Relaxed structures: Ag6SnSb

In Ag6SnSb, one Sn atom in 4 was replaced by Cd or Pb. All runs used one cell of 32 atoms, in which the atoms and the lattice relaxed.

Ag6SnSb (P4/mmm), relaxed in r2SCAN:
{"group": "P4/mmm", "cell": {"a": 4.239, "c": 8.507}, "sites": [["Ag", "1a", 0, 0, 0], ["Ag", "1b", 0, 0, 0.5], ["Ag", "4i", 0, 0.5, 0.2468], ["Sb", "1d", 0.5, 0.5, 0.5], ["Sn", "1c", 0.5, 0.5, 0]]}

Ag6SnSb (P4/mmm), relaxed in PBEsol:
{"group": "P4/mmm", "cell": {"a": 4.188, "c": 8.397}, "sites": [["Ag", "1a", 0, 0, 0], ["Ag", "1b", 0, 0, 0.5], ["Ag", "4i", 0, 0.5, 0.2471], ["Sb", "1d", 0.5, 0.5, 0.5], ["Sn", "1c", 0.5, 0.5, 0]]}

Ag6SnSb (P4/mmm), relaxed in r2SCAN+SOC:
{"group": "P4/mmm", "cell": {"a": 4.239, "c": 8.5}, "sites": [["Ag", "1a", 0, 0, 0], ["Ag", "1b", 0, 0, 0.5], ["Ag", "4i", 0, 0.5, 0.2465], ["Sb", "1d", 0.5, 0.5, 0.5], ["Sn", "1c", 0.5, 0.5, 0]]}

Ag6SnSb (P4/mmm), relaxed in HSE06:
{"group": "P4/mmm", "cell": {"a": 4.255, "c": 8.543}, "sites": [["Ag", "1a", 0, 0, 0], ["Ag", "1b", 0, 0, 0.5], ["Ag", "4i", 0, 0.5, 0.2478], ["Sb", "1d", 0.5, 0.5, 0.5], ["Sn", "1c", 0.5, 0.5, 0]]}

Cd substituting for Sn in Ag6SnSb (P4/mmm), 1 in 4, relaxed in r2SCAN:
{"group": "I4/mmm", "cell": {"a": 8.429, "c": 17.083}, "sites": [["Ag", "8f", 0.25, 0.25, 0.25], ["Ag", "8h", 0.2479, 0.2479, 0.5], ["Ag", "16n", 0, 0.248, 0.3777], ["Ag", "16n", 0, 0.2508, 0.1233], ["Cd", "2b", 0, 0, 0.5], ["Sb", "4d", 0, 0.5, 0.25], ["Sb", "4e", 0, 0, 0.2506], ["Sn", "2a", 0, 0, 0], ["Sn", "4c", 0, 0.5, 0]]}

Cd substituting for Sn in Ag6SnSb (P4/mmm), 1 in 4, relaxed in PBEsol:
{"group": "I4/mmm", "cell": {"a": 8.322, "c": 16.881}, "sites": [["Ag", "8f", 0.25, 0.25, 0.25], ["Ag", "8h", 0.248, 0.248, 0.5], ["Ag", "16n", 0, 0.2482, 0.3774], ["Ag", "16n", 0, 0.2505, 0.1234], ["Cd", "2b", 0, 0, 0.5], ["Sb", "4d", 0, 0.5, 0.25], ["Sb", "4e", 0, 0, 0.2505], ["Sn", "2a", 0, 0, 0], ["Sn", "4c", 0, 0.5, 0]]}

Cd substituting for Sn in Ag6SnSb (P4/mmm), 1 in 4, relaxed in r2SCAN+SOC:
{"group": "I4/mmm", "cell": {"a": 8.425, "c": 17.083}, "sites": [["Ag", "8f", 0.25, 0.25, 0.25], ["Ag", "8h", 0.2479, 0.2479, 0.5], ["Ag", "16n", 0, 0.248, 0.3777], ["Ag", "16n", 0, 0.2508, 0.1232], ["Cd", "2b", 0, 0, 0.5], ["Sb", "4d", 0, 0.5, 0.25], ["Sb", "4e", 0, 0, 0.2506], ["Sn", "2a", 0, 0, 0], ["Sn", "4c", 0, 0.5, 0]]}

Cd substituting for Sn in Ag6SnSb (P4/mmm), 1 in 4, relaxed in HSE06:
{"group": "I4/mmm", "cell": {"a": 8.463, "c": 17.167}, "sites": [["Ag", "8f", 0.25, 0.25, 0.25], ["Ag", "8h", 0.2484, 0.2484, 0.5], ["Ag", "16n", 0, 0.2488, 0.3767], ["Ag", "16n", 0, 0.2508, 0.124], ["Cd", "2b", 0, 0, 0.5], ["Sb", "4d", 0, 0.5, 0.25], ["Sb", "4e", 0, 0, 0.2506], ["Sn", "2a", 0, 0, 0], ["Sn", "4c", 0, 0.5, 0]]}

Pb substituting for Sn in Ag6SnSb (P4/mmm), 1 in 4, relaxed in r2SCAN:
{"group": "I4/mmm", "cell": {"a": 8.496, "c": 17.071}, "sites": [["Ag", "8f", 0.25, 0.25, 0.25], ["Ag", "8h", 0.2465, 0.2465, 0], ["Ag", "16n", 0, 0.2488, 0.1241], ["Ag", "16n", 0, 0.2538, 0.3753], ["Pb", "2b", 0, 0, 0.5], ["Sb", "4d", 0, 0.5, 0.25], ["Sb", "4e", 0, 0, 0.2517], ["Sn", "2a", 0, 0, 0], ["Sn", "4c", 0, 0.5, 0]]}

Pb substituting for Sn in Ag6SnSb (P4/mmm), 1 in 4, relaxed in PBEsol:
{"group": "I4/mmm", "cell": {"a": 8.394, "c": 16.84}, "sites": [["Ag", "8f", 0.25, 0.25, 0.25], ["Ag", "8h", 0.2466, 0.2466, 0.5], ["Ag", "16n", 0, 0.2488, 0.3758], ["Ag", "16n", 0, 0.2537, 0.1248], ["Pb", "2a", 0, 0, 0], ["Sb", "4d", 0, 0.5, 0.25], ["Sb", "4e", 0, 0, 0.2486], ["Sn", "2b", 0, 0, 0.5], ["Sn", "4c", 0, 0.5, 0]]}

Pb substituting for Sn in Ag6SnSb (P4/mmm), 1 in 4, relaxed in r2SCAN+SOC:
{"group": "I4/mmm", "cell": {"a": 8.494, "c": 17.051}, "sites": [["Ag", "8f", 0.25, 0.25, 0.25], ["Ag", "8h", 0.2465, 0.2465, 0.5], ["Ag", "16n", 0, 0.2488, 0.376], ["Ag", "16n", 0, 0.254, 0.1246], ["Pb", "2a", 0, 0, 0], ["Sb", "4d", 0, 0.5, 0.25], ["Sb", "4e", 0, 0, 0.2483], ["Sn", "2b", 0, 0, 0.5], ["Sn", "4c", 0, 0.5, 0]]}

Pb substituting for Sn in Ag6SnSb (P4/mmm), 1 in 4, relaxed in HSE06:
{"group": "I4/mmm", "cell": {"a": 8.529, "c": 17.138}, "sites": [["Ag", "8f", 0.25, 0.25, 0.25], ["Ag", "8h", 0.2465, 0.2465, 0.5], ["Ag", "16n", 0, 0.2488, 0.3753], ["Ag", "16n", 0, 0.2537, 0.1252], ["Pb", "2a", 0, 0, 0], ["Sb", "4d", 0, 0.5, 0.25], ["Sb", "4e", 0, 0, 0.2484], ["Sn", "2b", 0, 0, 0.5], ["Sn", "4c", 0, 0.5, 0]]}
